Relaxed structures: CdZnCl4

In CdZnCl4, every Zn atom was replaced by Mg, Ni or Cu. Each began in the structure of CdZnCl4, and the atoms and the lattice relaxed within its symmetry.

CdZnCl4 (I-4), relaxed in PBEsol (GPAW):
{"group": "I-4", "cell": {"a": 5.633, "c": 10.521}, "sites": [["Cd", "2c", 0, 0.5, 0.25], ["Cl", "8g", 0.2277, 0.2434, 0.8798], ["Zn", "2a", 0, 0, 0]]}

CdNiCl4 (I-4), held on the lattice of CdZnCl4, spin-polarized, relaxed in PBEsol (GPAW):
{"group": "I-4", "cell": {"a": 5.63, "c": 10.527}, "sites": [["Cd", "2c", 0, 0.5, 0.25], ["Cl", "8g", 0.2339, 0.2375, 0.8876], ["Ni", "2a", 0, 0, 0]]}
